Relaxed structures from a DFT study of As on O's site in TiO2 (I41/amd)

They can include metastable forms and reference structures, such as a clean host or a free molecule. Learned potentials proposed many of the starting structures, and made any amorphous part.

A periodic cell (AsO95Ti48, charge +4, atomic moments summing to 0.7 μB), relaxed in r2SCAN:
144
Lattice="0 -7.5551 9.58 0 7.5551 9.58 -11.3326 -7.5551 0" pbc="T T T"
O -3.697 -2.832 0.801
Ti -7.485 -4.729 1.182
O -5.639 -4.691 1.59
O -1.832 -0.713 1.556
O -3.746 -0.991 3.139
O -11.328 -8.563 3.195
O -7.541 -4.704 3.181
O -3.766 -4.722 3.173
Ti -9.387 -8.502 3.646
Ti -9.393 -4.726 3.648
Ti -5.647 -4.708 3.593
Ti -5.668 -0.942 3.613
Ti -1.884 -0.963 3.69
O -9.456 -6.613 4.005
O -5.679 -6.612 3.969
O -5.644 -2.826 3.991
O -1.879 -2.842 3.991
O -1.883 0.945 3.996
O -9.458 -8.51 5.59
O -9.456 -4.717 5.59
O -5.701 -4.716 5.564
O -1.907 -4.729 5.561
O -1.904 -0.957 5.591
O -5.676 -0.946 5.566
O -1.911 2.844 5.594
Ti -5.761 -6.612 5.917
Ti -9.444 -10.409 5.988
Ti -9.475 -6.613 5.98
Ti -1.905 -2.879 5.995
Ti -9.44 -2.813 5.983
Ti -5.693 -2.837 5.982
Ti -1.918 0.944 5.997
O -3.845 -6.611 6.316
O -7.601 -6.615 6.371
O -0.014 -2.854 6.405
O -7.57 -2.829 6.394
O -3.788 -2.838 6.396
O -3.788 0.941 6.387
O -0.028 0.941 6.374
O -0.012 4.728 6.404
O -1.961 -6.619 7.847
O -5.726 -6.611 7.94
O -9.466 -10.444 7.982
O -9.477 -6.617 7.964
O -1.895 -2.926 7.979
O -9.465 -2.779 7.981
O -5.679 -2.836 7.972
O -5.669 0.942 7.965
O -1.908 0.94 7.964
O -1.893 4.816 7.981
Ti -3.882 -6.612 8.222
Ti -3.796 -2.84 8.349
Ti -0.024 0.927 8.333
Ti -0.004 4.698 8.349
Ti -7.565 -10.399 8.383
Ti -7.606 -6.616 8.377
Ti -7.565 -2.832 8.384
Ti -0.008 -2.84 8.352
Ti -7.553 0.94 8.38
Ti -3.801 0.943 8.372
O -7.59 -8.51 8.775
O -3.863 -8.471 8.797
O -3.858 -4.754 8.797
O -7.596 -4.722 8.773
O -3.777 -0.96 8.783
O -0.025 -0.97 8.762
O -7.553 -0.944 8.788
O -3.776 2.845 8.784
O -0.025 2.846 8.761
O -11.317 -12.38 8.939
O -11.312 -0.835 8.951
O -11.326 -6.618 10.328
O -7.586 -6.616 10.349
O -7.568 -10.394 10.373
O -11.329 -10.335 10.388
O -3.485 -6.613 10.374
As -1.621 -6.606 10.391
O -11.329 -2.902 10.391
O -7.558 -2.837 10.371
O -3.711 -2.837 10.381
O -7.48 0.941 10.364
O -3.781 0.942 10.361
Ti -3.908 -8.606 10.771
Ti -7.605 -8.501 10.753
Ti -7.606 -4.728 10.751
Ti -3.912 -4.618 10.771
Ti -7.482 -0.938 10.761
Ti -3.756 -0.919 10.768
Ti 0 -0.888 10.784
Ti -3.757 2.805 10.769
Ti -0.005 2.756 10.787
Ti -11.157 -12.054 10.869
Ti -11.156 -1.185 10.858
O -5.677 -8.435 11.146
O -1.844 -4.944 11.139
O -5.679 -4.803 11.149
O -9.405 -12.399 11.182
O -9.449 -8.491 11.176
O -9.449 -4.742 11.175
O -5.639 -0.98 11.173
O -1.877 -0.93 11.168
O -9.402 -0.848 11.182
O -1.878 2.806 11.169
O -7.537 -8.509 12.748
O -7.539 -4.716 12.749
O -3.751 -4.676 12.724
O -11.329 -12.214 12.777
O -11.322 -8.491 12.753
O -11.323 -4.738 12.753
O -7.539 -0.963 12.763
O -3.764 -0.944 12.753
Ti -9.427 -8.5 13.174
Ti -9.429 -4.722 13.174
Ti -5.676 -4.728 13.195
Ti -5.642 -0.964 13.175
Ti -1.879 -0.94 13.153
Ti -1.883 2.829 13.155
Ti -1.898 -4.699 13.271
O -1.889 0.942 13.533
O -9.427 -10.386 13.576
O -9.412 -6.612 13.566
O -5.62 -6.613 13.568
O -9.431 -2.838 13.577
O -5.647 -2.844 13.572
O -1.88 -2.826 13.574
O -5.677 -4.725 15.148
O -5.697 -0.954 15.146
O -1.904 -0.94 15.141
O -9.454 -8.497 15.151
O -9.449 -4.726 15.152
Ti -9.4 -6.61 15.539
Ti -1.94 0.943 15.504
Ti -5.668 -6.613 15.56
Ti -5.693 -2.832 15.564
Ti -1.904 -2.787 15.579
O -0.008 0.945 15.928
O -7.548 -6.616 15.962
O -7.569 -2.84 15.975
O -3.787 -2.829 15.977
O -9.444 -6.612 17.534
O -5.678 -2.84 17.554
Ti 0.001 0.945 17.803
Ti -3.795 -2.828 17.93
O -7.553 -4.73 18.368

A periodic cell (AsO95Ti48, charge +7), relaxed in r2SCAN:
144
Lattice="0 -7.5551 9.58 0 7.5551 9.58 -11.3326 -7.5551 0" pbc="T T T"
As -9.479 -6.508 0.692
O -3.781 -2.827 0.777
Ti -7.335 -4.543 1.194
O -5.599 -4.744 1.585
O -1.936 -0.887 1.576
O -11.307 -8.577 3.124
O -7.561 -4.65 3.136
O -3.769 -4.726 3.185
O -3.79 -0.913 3.178
Ti -5.608 -4.706 3.639
Ti -1.949 -0.919 3.618
Ti -9.443 -8.48 3.691
Ti -9.357 -4.696 3.71
O -9.49 -6.584 3.957
O -5.737 -6.596 3.978
O -5.666 -2.816 3.997
O -1.909 -2.823 3.982
O -1.819 0.965 3.967
O -9.396 -8.479 5.557
O -9.355 -4.705 5.572
O -5.615 -4.708 5.577
O -1.798 -4.713 5.569
O -5.696 -0.927 5.58
O -1.893 -0.929 5.559
O -1.94 2.845 5.583
Ti -1.854 0.947 5.947
Ti -5.562 0.956 5.922
Ti -9.427 -10.436 5.982
Ti -9.407 -6.596 5.99
Ti -5.671 -6.601 5.959
Ti -9.412 -2.775 6.006
Ti -5.63 -2.802 5.992
Ti -1.887 -2.841 5.96
O -11.312 -10.242 6.331
O -3.751 0.946 6.347
O -11.3 -6.566 6.355
O -7.537 -6.596 6.371
O -3.754 -6.621 6.372
O -11.315 -2.902 6.376
O -7.534 -2.836 6.393
O -3.742 -2.803 6.392
O -9.424 -6.58 7.943
O -1.842 0.977 7.929
O -9.482 -10.581 7.966
O -5.666 -6.633 7.951
O -1.894 -6.442 7.999
O -1.817 -3.009 7.973
O -9.436 -2.761 7.964
O -5.64 -2.788 7.975
O -5.571 0.921 7.966
O -1.881 4.696 7.96
Ti -7.552 -10.373 8.34
Ti -11.323 -10.135 8.257
Ti -11.297 -6.533 8.309
Ti -11.328 -2.929 8.294
Ti -7.524 -2.822 8.339
Ti -7.33 0.968 8.288
Ti -7.54 -6.602 8.358
Ti -3.836 -6.604 8.401
Ti -3.748 -2.842 8.376
Ti -3.665 0.939 8.388
O -11.31 -8.43 8.727
O -7.603 -8.498 8.766
O -3.724 -8.484 8.775
O -11.296 -4.728 8.8
O -7.529 -4.699 8.773
O -3.846 -4.718 8.79
O -3.655 -0.954 8.764
O -7.498 -0.895 8.801
O -3.752 2.834 8.77
O -0.114 6.532 8.796
O -11.315 -13.937 10.244
O -11.314 -10.478 10.192
O -7.559 -6.601 10.344
O -3.713 0.938 10.344
O -7.612 -10.35 10.377
O -3.85 -6.603 10.36
O -11.299 -2.889 10.406
O -7.659 -2.83 10.374
O -3.793 -2.832 10.36
O -0.025 0.907 10.354
O -7.692 0.985 10.422
Ti -3.706 -0.956 10.742
Ti -3.701 2.836 10.73
Ti -3.857 -8.5 10.751
Ti -7.567 -8.444 10.761
Ti -11.326 -4.808 10.821
Ti -7.578 -4.743 10.751
Ti -3.898 -4.714 10.75
Ti -7.386 -1.068 10.759
Ti 0 -0.92 10.796
Ti -0.187 6.388 10.828
O -9.543 -0.552 10.945
O -9.466 -12.498 11.036
Ti -0.21 -4.536 11.038
O -5.634 -0.912 11.134
O -9.463 -8.534 11.153
O -5.694 -8.522 11.17
O -9.452 -4.757 11.169
O -5.717 -4.674 11.185
O -1.973 -4.73 11.195
O -1.868 -1.028 11.179
O -1.873 2.847 11.179
O -7.569 -8.46 12.742
O -7.626 -0.965 12.671
O -0.005 -0.946 12.733
O -11.321 -12.114 12.817
O -7.581 -4.727 12.757
O -3.834 -4.723 12.783
O -3.79 -0.911 12.751
O -0.003 2.811 12.761
Ti -9.436 -8.549 13.12
Ti -9.448 -4.654 13.127
Ti -5.689 -8.5 13.175
Ti -5.733 -4.687 13.198
Ti -1.906 -0.951 13.181
Ti -5.649 -0.927 13.186
Ti -1.899 2.865 13.167
Ti -2.042 -4.696 13.257
O -9.445 -6.609 13.532
O -9.446 -2.823 13.55
O -9.427 -10.37 13.557
O -5.677 -6.597 13.582
O -5.705 -2.81 13.57
O -1.948 -2.81 13.582
O -1.913 0.949 13.578
O -9.427 -8.498 15.147
O -9.465 -4.712 15.139
O -5.659 -0.925 15.131
O -5.709 -4.704 15.173
O -1.811 -0.926 15.179
Ti -9.419 -6.607 15.354
Ti -1.957 0.972 15.494
Ti -5.652 -2.813 15.568
Ti -1.911 -2.8 15.576
O -11.219 -6.66 16.028
O -7.568 -2.786 15.979
O -3.782 -2.796 15.959
O -7.637 -6.587 16.051
O -5.666 -2.794 17.55
Ti -0.175 0.669 17.826
Ti -3.782 -2.825 17.958
O -9.507 -6.448 18.117
O -7.401 -4.715 18.398

A periodic cell (AsO95Ti48, charge +6, atomic moments summing to 0.7 μB), relaxed in r2SCAN:
144
Lattice="0 -7.5551 9.58 0 7.5551 9.58 -11.3326 -7.5551 0" pbc="T T T"
O -3.716 -2.825 0.771
Ti -7.53 -4.734 1.14
O -5.67 -4.698 1.564
O -1.833 -0.894 1.634
O -3.76 -4.696 3.141
As 0 0.944 3.147
O -7.517 -4.761 3.175
O -3.816 -0.905 3.175
O 0 -0.885 3.295
Ti -9.26 -8.67 3.609
Ti -5.595 -4.716 3.579
Ti -9.261 -4.555 3.609
Ti -2.072 -1.112 3.61
O -9.736 -6.612 3.884
O -1.841 -2.874 3.947
O -1.597 0.945 3.884
O -5.624 -6.611 3.963
O -5.667 -2.834 3.973
O -9.354 -8.483 5.525
O -9.353 -4.74 5.524
O -5.652 -4.719 5.549
O -1.887 -4.72 5.542
O -5.68 -0.949 5.549
O -1.979 -0.927 5.525
O -1.979 2.816 5.524
Ti -5.674 -6.611 5.928
Ti -9.414 -10.432 6.002
Ti -1.917 -2.874 6
Ti -9.415 -2.794 5.999
Ti -5.666 -2.834 5.957
Ti -9.393 -6.612 6.061
Ti -1.939 0.945 6.061
O 0 0.943 6.335
O -7.536 -6.611 6.351
O -3.792 -6.611 6.361
O -7.555 -2.838 6.376
O -3.777 -2.83 6.375
O 0 -2.761 6.362
O -3.796 0.943 6.352
O 0 4.646 6.363
O -9.437 -6.611 7.936
O -1.898 -6.612 7.919
O -1.873 -2.929 7.949
O -9.459 -2.737 7.948
O -1.896 0.946 7.936
O -9.459 -10.485 7.951
O -5.662 -6.61 7.95
O -5.666 -2.833 7.967
O -5.67 0.944 7.95
O -1.873 4.819 7.95
Ti 0 -2.749 8.281
Ti 0 0.945 8.28
Ti 0.001 4.638 8.281
Ti -7.535 -10.389 8.369
Ti -7.489 -6.609 8.382
Ti -3.783 -6.612 8.36
Ti -7.536 -2.83 8.368
Ti -3.797 -2.837 8.368
Ti -7.549 0.945 8.36
Ti -3.843 0.942 8.382
O -7.58 -8.508 8.749
O -7.582 -4.713 8.748
O -3.751 -0.954 8.748
O 0 -0.947 8.704
O -3.752 2.841 8.749
O 0.001 2.835 8.704
O -3.795 -8.491 8.772
O -3.795 -4.732 8.771
O -7.538 -0.935 8.771
O -0.001 -4.899 8.957
O -11.331 -0.768 8.958
O -7.516 -6.611 10.33
O 0.001 -2.743 10.339
O -3.817 0.943 10.33
O 0 0.944 10.269
O -0.001 4.63 10.339
O -7.616 -10.398 10.351
O -3.748 -6.612 10.351
O -7.616 -2.824 10.35
O -3.717 -2.844 10.35
O -7.584 0.944 10.351
Ti -7.55 -8.508 10.723
Ti -3.802 -8.489 10.72
Ti -7.552 -4.715 10.722
Ti -3.804 -4.733 10.719
Ti -0.001 -4.455 10.739
Ti -3.78 -0.953 10.722
Ti -7.528 -0.935 10.72
Ti -3.782 2.841 10.723
Ti 0.001 6.342 10.74
Ti -11.33 -8.408 10.769
Ti -0.002 2.741 10.77
O -9.45 -8.45 11.14
O -5.663 -8.525 11.145
O -9.45 -4.773 11.141
O -5.663 -4.698 11.144
O -5.67 -0.971 11.144
O -1.882 -0.897 11.141
O -1.883 2.781 11.141
O -9.5 -12.33 11.213
O -1.833 -4.773 11.215
O -9.499 -0.895 11.216
O -7.573 -8.524 12.721
O -7.572 -4.696 12.721
O -3.76 -0.97 12.721
O 0 -0.883 12.717
O 0 2.774 12.717
O -3.815 -4.759 12.755
O -7.517 -0.906 12.755
O 0 -4.782 12.875
Ti -9.447 -8.45 13.112
Ti -9.445 -4.771 13.113
Ti -1.888 -0.897 13.112
Ti -1.886 2.783 13.113
Ti -5.738 -8.506 13.159
Ti -5.737 -4.716 13.16
Ti -2.072 -4.552 13.189
Ti -5.595 -0.951 13.16
O -9.492 -10.348 13.526
O -9.403 -6.611 13.544
O -5.709 -6.611 13.543
O -9.491 -2.875 13.527
O -1.84 -2.792 13.527
O -1.93 0.944 13.544
O -5.667 -2.833 13.554
O -9.445 -8.502 15.122
O -9.444 -4.721 15.123
O -5.681 -4.719 15.129
O -5.651 -0.948 15.129
O -1.888 -0.947 15.123
Ti -9.361 -6.613 15.525
Ti -5.658 -6.612 15.508
Ti -5.666 -2.834 15.537
Ti -1.971 0.945 15.525
Ti -1.918 -2.791 15.582
O -7.541 -6.613 15.94
O 0 0.943 15.878
O -7.555 -2.829 15.956
O -3.778 -2.839 15.956
O -9.434 -6.609 17.499
O -5.666 -2.833 17.548
Ti 0 0.944 17.705
Ti -3.797 -2.832 17.949
O -7.538 -4.731 18.352

A periodic cell (AsO47Ti24, charge +7), relaxed in HSE06:
72
Lattice="0 0 9.58 -7.5551 7.5551 0 -9.4438 -1.8888 4.79" pbc="T T T"
Ti -3.921 2.84 1.196
Ti -7.76 6.403 1.203
O -5.75 2.839 1.646
O -9.507 6.708 1.551
O -7.548 6.588 3.082
O -7.666 2.667 3.176
O -3.852 2.854 3.195
O -11.279 6.695 3.156
Ti -5.47 -0.931 3.525
Ti -9.511 3.165 3.502
Ti -5.774 2.802 3.573
Ti -9.39 6.781 3.6
O -7.626 -0.821 3.77
O -5.581 0.959 4.048
O -1.805 1.036 4.018
O -5.751 4.703 3.965
O -13.12 4.765 4.007
O -9.454 4.859 3.96
O -9.428 -0.691 5.435
O -9.465 2.783 5.391
As -7.599 -0.837 5.492
O -5.813 -0.905 5.62
O -13.353 2.85 5.581
O -5.706 2.87 5.595
O -9.377 6.673 5.556
Ti -1.842 1.055 5.948
Ti -5.442 1.115 5.969
Ti -13.058 4.603 5.95
Ti -5.652 4.739 5.996
Ti -9.404 4.831 5.984
Ti -9.681 1.163 6.208
O -15.229 5.125 6.16
O -7.585 0.72 6.253
O -11.31 4.756 6.345
O -3.693 0.943 6.381
O -11.446 0.984 6.413
O -7.574 4.696 6.385
O -5.691 1.026 7.899
O -13.299 4.691 7.86
O -9.484 4.698 7.915
O -5.697 4.81 7.941
O -9.443 1.146 7.968
O -1.894 1.125 7.991
Ti -7.563 4.632 8.307
Ti -7.526 1.017 8.422
Ti -3.828 1.02 8.425
Ti -11.514 1.064 8.424
Ti -15.103 4.623 8.408
Ti -11.354 4.761 8.373
O -7.562 -0.921 8.739
O -7.523 2.846 8.782
O -11.412 2.893 8.797
O -3.839 2.88 8.809
O -7.715 6.543 8.792
O -11.349 6.654 8.773
O -7.608 0.954 10.303
O -3.904 0.975 10.338
O -15.11 4.717 10.277
O -11.426 4.784 10.332
O -11.337 1 10.366
O -7.546 4.688 10.389
Ti -7.545 -0.946 10.554
Ti -11.371 6.633 10.694
Ti -7.63 2.793 10.815
Ti -11.369 2.897 10.773
O -9.486 2.982 11.142
O -13.245 2.866 11.199
O -9.33 -0.97 11.254
O -5.79 -0.922 11.279
O -11.331 2.769 12.75
Ti -9.622 -1.213 13.064
Ti -13.245 2.86 13.142

A periodic cell (AsO47Ti24, charge +6, net moment 1 μB), relaxed in HSE06:
72
Lattice="0 0 9.58 -7.5551 7.5551 0 -9.4438 -1.8888 4.79" pbc="T T T"
Ti -3.792 2.845 1.143
Ti -7.53 6.303 1.163
O -5.671 2.811 1.59
O -9.385 6.648 1.612
O -7.581 2.699 3.135
O -11.354 6.644 3.143
O -3.819 2.802 3.159
O -7.551 6.675 3.246
Ti -9.478 2.803 3.49
Ti -9.609 6.423 3.544
Ti -5.672 -0.987 3.573
Ti -5.715 2.748 3.572
O -1.591 0.949 3.865
O -9.418 4.665 3.906
O -5.674 0.911 3.984
O -13.181 4.714 3.977
O -5.695 4.662 3.959
O -9.455 0.767 4.169
O -5.723 -0.963 5.524
O -13.229 2.832 5.544
O -9.431 2.942 5.55
O -9.539 6.652 5.46
O -5.73 2.82 5.551
Ti -5.705 0.9 5.914
Ti -13.202 4.708 5.93
Ti -2.007 1 5.992
Ti -9.469 1.255 5.953
Ti -5.644 4.664 5.976
Ti -9.469 4.859 6.005
O -3.822 0.948 6.337
O -7.614 0.913 6.402
O -11.303 0.957 6.411
O -15.14 4.709 6.413
O -11.328 4.751 6.376
O -7.547 4.828 6.386
As -9.444 -0.945 7.949
O -5.647 0.901 7.936
O -1.908 0.962 7.867
O -13.183 4.751 7.949
O -9.422 4.839 7.922
O -5.674 4.765 7.941
O -9.451 0.88 8.033
Ti -7.391 1.133 8.334
Ti -7.524 4.754 8.278
Ti -3.777 0.987 8.363
Ti -11.518 1.149 8.368
Ti -14.927 4.517 8.366
Ti -11.29 4.808 8.361
O -7.852 -0.948 8.653
O -11.298 2.893 8.748
O -7.574 2.889 8.702
O -3.8 2.839 8.766
O -11.309 6.642 8.774
O -7.54 6.781 8.957
O -11.439 0.932 10.273
O -7.466 0.902 10.25
O -3.74 0.962 10.314
O -7.573 4.615 10.341
O -15.012 4.731 10.272
O -11.282 4.732 10.339
Ti -11.295 6.653 10.704
Ti -7.44 -1.006 10.783
Ti -7.528 2.696 10.798
Ti -11.356 2.884 10.763
O -9.444 -0.936 11.105
O -5.624 -0.944 11.125
O -9.452 2.738 11.176
O -13.223 2.835 11.171
O -7.537 -0.979 12.658
O -11.325 2.779 12.728
Ti -9.446 -0.943 12.908
Ti -13.222 2.833 13.147

A periodic cell (AsO47Ti24, charge +5), relaxed in HSE06:
72
Lattice="0 0 9.58 -7.5551 7.5551 0 -9.4438 -1.8888 4.79" pbc="T T T"
Ti -3.784 2.84 1.151
Ti -7.54 6.308 1.196
O -5.67 2.819 1.599
O -9.403 6.625 1.605
O -7.574 2.72 3.142
O -11.34 6.655 3.147
O -3.791 2.774 3.16
O -7.551 6.571 3.23
Ti -9.47 2.809 3.498
Ti -9.565 6.44 3.546
Ti -5.663 -0.983 3.564
Ti -5.688 2.747 3.574
O -1.514 0.946 3.836
O -9.444 4.669 3.926
O -5.674 0.912 3.987
O -13.172 4.717 3.976
O -5.649 4.657 3.972
O -9.449 0.776 4.177
O -5.722 -0.964 5.525
O -13.229 2.833 5.547
O -9.435 2.934 5.55
O -9.538 6.653 5.468
O -5.718 2.822 5.558
Ti -5.694 0.9 5.927
Ti -13.216 4.714 5.94
Ti -1.972 0.999 5.977
Ti -9.462 1.244 5.99
Ti -5.644 4.67 5.978
Ti -9.473 4.848 6.009
O -3.808 0.951 6.34
O -7.598 0.94 6.398
O -11.313 0.982 6.401
O -15.134 4.681 6.401
O -11.333 4.745 6.389
O -7.552 4.818 6.386
As -9.442 -0.946 7.688
O -5.659 0.886 7.938
O -1.901 0.964 7.864
O -9.425 4.816 7.93
O -5.676 4.777 7.943
O -9.448 0.983 8.023
O -13.205 4.776 7.952
Ti -7.433 1.118 8.339
Ti -7.531 4.748 8.289
Ti -3.785 0.981 8.355
Ti -11.465 1.134 8.369
Ti -14.978 4.529 8.365
Ti -11.313 4.806 8.366
O -7.927 -0.95 8.623
O -7.533 2.886 8.715
O -3.81 2.836 8.765
O -11.343 2.895 8.763
O -11.305 6.64 8.777
O -7.548 6.774 8.964
O -11.428 0.931 10.275
O -7.469 0.903 10.259
O -3.745 0.963 10.316
O -7.582 4.619 10.341
O -15.022 4.736 10.274
O -11.294 4.734 10.35
Ti -11.307 6.655 10.719
Ti -7.473 -0.999 10.765
Ti -7.528 2.706 10.8
Ti -11.355 2.887 10.769
O -9.444 -0.937 11.136
O -5.64 -0.947 11.129
O -9.45 2.745 11.176
O -13.223 2.835 11.178
O -7.542 -0.979 12.654
O -11.323 2.774 12.735
Ti -9.445 -0.944 12.949
Ti -13.223 2.832 13.156

A periodic cell (AsO47Ti24, charge +4, net moment 1 μB), relaxed in HSE06:
72
Lattice="0 0 9.58 -7.5551 7.5551 0 -9.4438 -1.8888 4.79" pbc="T T T"
As -1.619 0.958 0.836
Ti -3.926 2.959 1.192
Ti -7.368 6.325 1.276
O -9.382 6.841 1.544
O -5.685 2.751 1.591
O -3.76 2.897 3.133
O -11.302 6.556 3.121
O -7.557 2.787 3.174
O -7.547 6.53 3.176
Ti -5.656 -0.966 3.602
Ti -5.681 2.837 3.615
Ti -9.452 2.87 3.577
Ti -9.434 6.608 3.641
O -5.629 0.938 3.993
O -1.879 0.959 3.959
O -13.189 4.706 4.006
O -9.438 4.715 3.99
O -5.651 4.71 4.015
O -9.425 0.858 4.17
O -5.64 -0.952 5.541
O -9.459 6.638 5.536
O -13.195 2.84 5.592
O -5.735 2.828 5.564
O -9.414 2.925 5.603
Ti -5.684 0.942 5.919
Ti -1.924 0.975 5.954
Ti -5.665 4.709 5.993
Ti -13.151 4.759 5.98
Ti -9.415 4.816 6.029
Ti -9.298 1.216 6.059
O -11.298 0.75 6.331
O -3.827 0.965 6.347
O -7.56 0.823 6.382
O -11.304 4.75 6.419
O -15.061 4.762 6.405
O -7.547 4.771 6.431
O -1.958 0.932 7.84
O -5.706 0.957 7.94
O -9.456 1.03 7.963
O -13.203 4.712 7.964
O -5.672 4.742 7.977
O -9.422 4.803 7.979
Ti -3.868 0.955 8.251
Ti -7.57 0.901 8.404
Ti -11.36 0.984 8.445
Ti -15.058 4.708 8.418
Ti -11.324 4.745 8.369
Ti -7.537 4.673 8.377
O -7.576 -0.964 8.799
O -7.563 2.832 8.79
O -3.854 2.812 8.813
O -11.32 2.861 8.811
O -11.409 6.638 8.813
O -7.519 6.71 8.99
O -7.599 0.908 10.341
O -11.362 0.954 10.339
O -3.459 0.95 10.371
O -7.536 4.626 10.403
O -15.08 4.713 10.368
O -11.288 4.727 10.392
Ti -7.57 -0.995 10.772
Ti -7.606 2.71 10.79
Ti -11.346 2.833 10.793
Ti -11.461 6.507 10.769
O -9.453 -0.945 11.191
O -5.67 -0.873 11.155
O -13.219 2.826 11.204
O -9.456 2.805 11.215
O -7.54 -0.974 12.736
O -11.324 2.775 12.768
Ti -9.444 -0.944 13.075
Ti -13.223 2.826 13.151

A periodic cell (AsO47Ti24, charge +3), relaxed in HSE06:
72
Lattice="0 0 9.58 -7.5551 7.5551 0 -9.4438 -1.8888 4.79" pbc="T T T"
As -1.326 0.959 0.829
Ti -3.942 2.857 1.186
Ti -7.35 6.373 1.288
O -5.713 2.878 1.613
O -9.416 6.96 1.561
O -3.76 2.886 3.126
O -11.303 6.551 3.124
O -7.565 2.776 3.19
O -7.538 6.528 3.175
Ti -5.672 -0.973 3.612
Ti -9.457 2.842 3.593
Ti -5.68 2.84 3.621
Ti -9.444 6.604 3.636
O -1.868 0.957 3.941
O -5.619 0.935 3.987
O -13.191 4.702 4.018
O -9.419 4.707 3.987
O -5.64 4.713 4.026
O -9.436 0.858 4.156
O -5.649 -0.962 5.549
O -9.455 6.627 5.519
O -13.152 2.815 5.586
O -5.719 2.83 5.568
O -9.454 2.901 5.601
Ti -5.625 0.924 5.933
Ti -1.948 0.986 5.916
Ti -13.123 4.712 5.984
Ti -5.652 4.7 6
Ti -9.406 4.794 6.014
Ti -9.263 1.177 6.096
O -11.308 0.628 6.349
O -3.818 0.972 6.332
O -7.527 0.86 6.402
O -15.041 4.714 6.406
O -11.293 4.759 6.419
O -7.542 4.765 6.43
O -1.944 0.886 7.755
O -5.66 0.948 7.944
O -9.436 1.05 7.981
O -13.189 4.722 7.977
O -5.661 4.73 7.988
O -9.41 4.774 7.968
Ti -3.797 0.953 8.343
Ti -7.505 0.925 8.416
Ti -11.351 0.979 8.443
Ti -15.045 4.711 8.428
Ti -7.536 4.698 8.388
Ti -11.303 4.752 8.394
O -7.562 -0.954 8.797
O -7.53 2.843 8.804
O -3.768 2.82 8.792
O -11.317 2.864 8.798
O -11.33 6.63 8.802
O -7.513 6.703 8.958
O -11.372 0.966 10.323
O -7.536 0.926 10.352
O -3.902 0.955 10.364
O -15.102 4.714 10.364
O -11.269 4.748 10.384
O -7.628 4.665 10.399
Ti -7.574 -0.986 10.767
Ti -7.612 2.746 10.797
Ti -11.347 2.883 10.783
Ti -11.48 6.62 10.764
O -5.694 -0.962 11.183
O -9.444 -0.913 11.161
O -13.215 2.845 11.202
O -9.457 2.779 11.216
O -7.554 -0.964 12.741
O -11.319 2.808 12.758
Ti -9.459 -0.94 13.043
Ti -13.207 2.821 13.174

A periodic cell (AsO47Ti24, charge +2, net moment 1 μB), relaxed in HSE06:
72
Lattice="0 0 9.58 -7.5551 7.5551 0 -9.4438 -1.8888 4.79" pbc="T T T"
As -1.356 0.841 0.905
Ti -3.794 2.984 1.219
Ti -7.332 6.316 1.251
O -9.345 6.719 1.533
O -5.661 2.748 1.61
O -11.277 6.589 3.122
O -7.57 2.747 3.176
O -3.804 2.815 3.199
O -7.518 6.526 3.193
Ti -5.643 -0.938 3.579
Ti -9.446 2.822 3.598
Ti -5.682 2.816 3.598
Ti -9.411 6.601 3.63
O -1.891 0.964 3.948
O -5.657 0.93 4.009
O -13.159 4.728 3.979
O -9.435 4.7 3.967
O -5.642 4.701 4.001
O -9.481 0.761 4.251
O -5.626 -0.941 5.542
O -13.362 2.89 5.544
O -9.467 6.627 5.52
O -5.739 2.823 5.57
O -9.366 2.921 5.575
Ti -1.896 0.996 5.925
Ti -5.71 0.941 5.964
Ti -5.645 4.696 5.976
Ti -13.154 4.765 5.97
Ti -9.413 4.795 6.002
Ti -9.455 1.197 6.126
O -7.598 0.858 6.411
O -3.823 1.008 6.36
O -11.306 4.724 6.41
O -15.04 4.84 6.417
O -7.544 4.778 6.4
O -11.408 1.383 6.478
O -1.946 0.866 7.807
O -5.679 0.929 7.949
O -5.652 4.654 7.936
O -9.471 0.967 8.016
O -13.183 4.71 7.963
O -9.428 4.77 7.957
Ti -3.802 0.995 8.266
Ti -7.556 0.895 8.376
Ti -11.388 1.002 8.397
Ti -15.063 4.718 8.423
Ti -7.531 4.651 8.352
Ti -11.323 4.752 8.383
O -7.549 -0.972 8.799
O -7.545 2.781 8.764
O -3.805 2.825 8.823
O -7.386 6.547 8.849
O -11.39 6.665 8.829
O -11.326 2.889 8.858
O -7.591 0.899 10.348
O -7.578 4.575 10.347
O -11.354 0.966 10.357
O -3.27 1.023 10.389
O -15.055 4.711 10.369
O -11.275 4.76 10.405
Ti -7.571 -0.977 10.786
Ti -7.554 2.714 10.784
Ti -11.312 2.83 10.8
Ti -11.403 6.552 10.762
O -9.45 -0.969 11.147
O -5.633 -0.833 11.15
O -9.451 2.784 11.226
O -13.203 2.851 11.192
O -7.52 -0.981 12.725
O -11.319 2.763 12.793
Ti -9.469 -1.084 13.092
Ti -13.228 2.847 13.144
